Relaxed structures: NiCu6

In NiCu6, a fraction x of the Ni atoms was replaced by Ir. Every composition used one cell of 14 atoms with 2 of these sites, and the atoms and the lattice relaxed.

NiCu6 (P-1), relaxed in r2SCAN+rVV10:
{"group": "P-1", "cell": {"a": 2.512, "b": 4.335, "c": 7.497, "alpha": 84.6, "beta": 89.94, "gamma": 73.3}, "sites": [["Cu", "2i", 0.0717, 0.8563, 0.2822], ["Cu", "2i", 0.2129, 0.5747, 0.8591], ["Cu", "2i", 0.3575, 0.2848, 0.4289], ["Ni", "1d", 0.5, 0, 0]]}

NiIrCu12 (P-1), relaxed in PBEsol:
{"group": "P-1", "cell": {"a": 4.378, "b": 5.072, "c": 8.001, "alpha": 108.36, "beta": 90.03, "gamma": 106.6}, "sites": [["Cu", "2i", 0.1416, 0.4256, 0.2876], ["Cu", "2i", 0.1435, 0.9327, 0.2884], ["Cu", "2i", 0.286, 0.8552, 0.5691], ["Cu", "2i", 0.2863, 0.3574, 0.5709], ["Cu", "2i", 0.4254, 0.28, 0.854], ["Cu", "2i", 0.4322, 0.7886, 0.8561], ["Ir", "1c", 0, 0.5, 0], ["Ni", "1a", 0, 0, 0]]}

NiIrCu12 (P-1), relaxed in r2SCAN+rVV10:
{"group": "P-1", "cell": {"a": 4.376, "b": 5.071, "c": 7.997, "alpha": 108.36, "beta": 90.02, "gamma": 106.6}, "sites": [["Cu", "2i", 0.1416, 0.4255, 0.2878], ["Cu", "2i", 0.1435, 0.9331, 0.2887], ["Cu", "2i", 0.2861, 0.8551, 0.5691], ["Cu", "2i", 0.2864, 0.3576, 0.5711], ["Cu", "2i", 0.4253, 0.2794, 0.8536], ["Cu", "2i", 0.4328, 0.7889, 0.856], ["Ir", "1c", 0, 0.5, 0], ["Ni", "1a", 0, 0, 0]]}

NiIrCu12 (P-1), relaxed in HSE06:
{"group": "P-1", "cell": {"a": 4.435, "b": 5.15, "c": 8.126, "alpha": 108.27, "beta": 90.27, "gamma": 106.38}, "sites": [["Cu", "2i", 0.1419, 0.4249, 0.2855], ["Cu", "2i", 0.1438, 0.9308, 0.2855], ["Cu", "2i", 0.2852, 0.3568, 0.5706], ["Cu", "2i", 0.2853, 0.8552, 0.5691], ["Cu", "2i", 0.4248, 0.2815, 0.856], ["Cu", "2i", 0.4305, 0.7887, 0.8577], ["Ir", "1c", 0, 0.5, 0], ["Ni", "1a", 0, 0, 0]]}

IrCu6 (P-1), relaxed in r2SCAN:
{"group": "P-1", "cell": {"a": 2.574, "b": 4.454, "c": 7.659, "alpha": 85.21, "beta": 90.0, "gamma": 73.31}, "sites": [["Cu", "2i", 0.0712, 0.8574, 0.2926], ["Cu", "2i", 0.2142, 0.5709, 0.8493], ["Cu", "2i", 0.3568, 0.2868, 0.4319], ["Ir", "1d", 0.5, 0, 0]]}

IrCu6 (P-1), relaxed in PBEsol:
{"group": "P-1", "cell": {"a": 2.566, "b": 4.437, "c": 7.622, "alpha": 85.21, "beta": 89.99, "gamma": 73.33}, "sites": [["Cu", "2i", 0.0712, 0.8574, 0.2925], ["Cu", "2i", 0.2144, 0.5705, 0.85], ["Cu", "2i", 0.3568, 0.2868, 0.4315], ["Ir", "1d", 0.5, 0, 0]]}

IrCu6 (P-1), relaxed in r2SCAN+rVV10:
{"group": "P-1", "cell": {"a": 2.566, "b": 4.436, "c": 7.62, "alpha": 85.28, "beta": 89.99, "gamma": 73.3}, "sites": [["Cu", "2i", 0.0711, 0.8576, 0.293], ["Cu", "2i", 0.2145, 0.5703, 0.8492], ["Cu", "2i", 0.3567, 0.2869, 0.4317], ["Ir", "1d", 0.5, 0, 0]]}

IrCu6 (P-1), relaxed in HSE06:
{"group": "P-1", "cell": {"a": 2.561, "b": 4.508, "c": 7.83, "alpha": 95.32, "beta": 90.03, "gamma": 106.36}, "sites": [["Cu", "2i", 0.0716, 0.1429, 0.29], ["Cu", "2i", 0.213, 0.4273, 0.8513], ["Cu", "2i", 0.3568, 0.7138, 0.4326], ["Ir", "1d", 0.5, 0, 0]]}
